Relaxed structures: Au4Cu3

One point defect at a time was put into Au4Cu3: Cu vacancy (13-fold site); Au-on-Cu antisite (13-fold site). The perfect cell has 35 atoms. Its lattice was held, and the atoms relaxed.

A neutral Cu vacancy (13-fold site) in Au4Cu3 (I4/mmm), 35-atom cell, relaxed in r2SCAN:
{"group": "I4", "cell": {"a": 6.593, "c": 24.096}, "sites": [["Au", "2a", 0, 0, 0.0494], ["Au", "2a", 0, 0, 0.3545], ["Au", "2a", 0, 0, 0.6289], ["Au", "2a", 0, 0, 0.7702], ["Au", "8c", 0.0961, 0.6956, 0.5419], ["Au", "8c", 0.0986, 0.7104, 0.8582], ["Au", "8c", 0.0996, 0.6985, 0.2701], ["Au", "8c", 0.1009, 0.6974, 0.1314], ["Cu", "2a", 0, 0, 0.2006], ["Cu", "2a", 0, 0, 0.4773], ["Cu", "8c", 0.0863, 0.6986, 0.4237], ["Cu", "8c", 0.0956, 0.7292, 0.9735], ["Cu", "8c", 0.1006, 0.7021, 0.7005]]}

A neutral Cu vacancy (13-fold site) in Au4Cu3 (I4/mmm), 35-atom cell, relaxed in PBEsol:
{"group": "I4", "cell": {"a": 6.522, "c": 24.015}, "sites": [["Au", "2a", 0, 0, 0.0498], ["Au", "2a", 0, 0, 0.3537], ["Au", "2a", 0, 0, 0.6288], ["Au", "2a", 0, 0, 0.7702], ["Au", "8c", 0.0963, 0.6957, 0.5429], ["Au", "8c", 0.0983, 0.7097, 0.8573], ["Au", "8c", 0.0998, 0.6984, 0.2705], ["Au", "8c", 0.1011, 0.6976, 0.1311], ["Cu", "2a", 0, 0, 0.2007], ["Cu", "2a", 0, 0, 0.4778], ["Cu", "8c", 0.0865, 0.6993, 0.4233], ["Cu", "8c", 0.0954, 0.7284, 0.9737], ["Cu", "8c", 0.1007, 0.7016, 0.7005]]}

A neutral Au-on-Cu antisite (13-fold site) in Au4Cu3 (I4/mmm), 35-atom cell, relaxed in r2SCAN:
{"group": "I4", "cell": {"a": 6.593, "c": 24.096}, "sites": [["Au", "2a", 0, 0, 0.0469], ["Au", "2a", 0, 0, 0.3551], ["Au", "2a", 0, 0, 0.6317], ["Au", "2a", 0, 0, 0.7688], ["Au", "2a", 0, 0, 0.9252], ["Au", "8c", 0.0991, 0.6989, 0.1318], ["Au", "8c", 0.1006, 0.7014, 0.2672], ["Au", "8c", 0.1033, 0.6917, 0.8513], ["Au", "8c", 0.1057, 0.7029, 0.5472], ["Cu", "2a", 0, 0, 0.1991], ["Cu", "2a", 0, 0, 0.4773], ["Cu", "8c", 0.0997, 0.7013, 0.6998], ["Cu", "8c", 0.1026, 0.6828, 0.9798], ["Cu", "8c", 0.106, 0.7, 0.4219]]}

A neutral Au-on-Cu antisite (13-fold site) in Au4Cu3 (I4/mmm), 35-atom cell, relaxed in PBEsol:
{"group": "I4", "cell": {"a": 6.522, "c": 24.015}, "sites": [["Au", "2a", 0, 0, 0.0467], ["Au", "2a", 0, 0, 0.3541], ["Au", "2a", 0, 0, 0.6317], ["Au", "2a", 0, 0, 0.7688], ["Au", "2a", 0, 0, 0.9252], ["Au", "8c", 0.099, 0.6994, 0.1316], ["Au", "8c", 0.1004, 0.7013, 0.2674], ["Au", "8c", 0.1029, 0.6928, 0.8508], ["Au", "8c", 0.1052, 0.7026, 0.548], ["Cu", "2a", 0, 0, 0.1992], ["Cu", "2a", 0, 0, 0.4776], ["Cu", "8c", 0.0996, 0.7012, 0.6998], ["Cu", "8c", 0.1031, 0.6829, 0.9801], ["Cu", "8c", 0.1058, 0.7, 0.4215]]}
